Relaxed structures: Hf3Zr2S10

A uniaxial stress strained Hf3Zr2S10 along [010]. Positive strain is tensile. Indices refer to the conventional cell of the ordered crystal (C2/m). On the hexagonal axes of the simpler crystal in which Zr and Hf aren't told apart, [010] is of the type <11-20>. The atoms and the rest of the lattice relaxed, so that the only stress is the imposed one.

Hf3Zr2S10 (C2/m), -1% uniaxial strain along [010], relaxed in PBE+D3(BJ) (VASP):
{"group": "C2/m", "cell": {"a": 31.337, "b": 3.578, "c": 5.748, "beta": 90.18}, "sites": [["Hf", "2b", 0, 0.5, 0], ["Hf", "4i", 0.2002, 0.5, 0.0003], ["S", "4i", 0.0329, 0, 0.7457], ["S", "4i", 0.0662, 0.5, 0.2554], ["S", "4i", 0.1341, 0.5, 0.7446], ["S", "4i", 0.1673, 0, 0.2545], ["S", "4i", 0.2333, 0, 0.7466], ["Zr", "4i", 0.1001, 0, 0]]}

Hf3Zr2S10 (C2/m), +1% uniaxial strain along [010], relaxed in PBE+D3(BJ) (VASP):
{"group": "C2/m", "cell": {"a": 31.22, "b": 3.65, "c": 5.73, "beta": 90.22}, "sites": [["Hf", "2b", 0, 0.5, 0], ["Hf", "4i", 0.2002, 0.5, 0.9998], ["S", "4i", 0.0329, 0, 0.2528], ["S", "4i", 0.0662, 0.5, 0.7461], ["S", "4i", 0.134, 0.5, 0.2539], ["S", "4i", 0.1673, 0, 0.7471], ["S", "4i", 0.2333, 0, 0.2519], ["Zr", "4i", 0.1001, 0, 0]]}

Hf3Zr2S10 (C2/m), +2% uniaxial strain along [010], relaxed in PBE+D3(BJ) (VASP):
{"group": "C2/m", "cell": {"a": 31.159, "b": 3.686, "c": 5.72, "beta": 90.43}, "sites": [["Hf", "2b", 0, 0.5, 0], ["Hf", "4i", 0.2002, 0.5, 0.9998], ["S", "4i", 0.0328, 0, 0.252], ["S", "4i", 0.0662, 0.5, 0.7469], ["S", "4i", 0.134, 0.5, 0.2532], ["S", "4i", 0.1674, 0, 0.7478], ["S", "4i", 0.2333, 0, 0.2512], ["Zr", "4i", 0.1001, 0, 0]]}

Hf3Zr2S10 (C2/m), +2% uniaxial strain along [010], other dimensions held, relaxed in PBE+D3(BJ) (VASP):
{"group": "C2/m", "cell": {"a": 31.279, "b": 3.686, "c": 5.739, "beta": 90.01}, "sites": [["Hf", "2b", 0, 0.5, 0], ["Hf", "4i", 0.2002, 0.5, 0.9997], ["S", "4i", 0.0326, 0, 0.2508], ["S", "4i", 0.0665, 0.5, 0.7481], ["S", "4i", 0.1338, 0.5, 0.2519], ["S", "4i", 0.1676, 0, 0.7491], ["S", "4i", 0.233, 0, 0.2499], ["Zr", "4i", 0.1001, 0, 0]]}
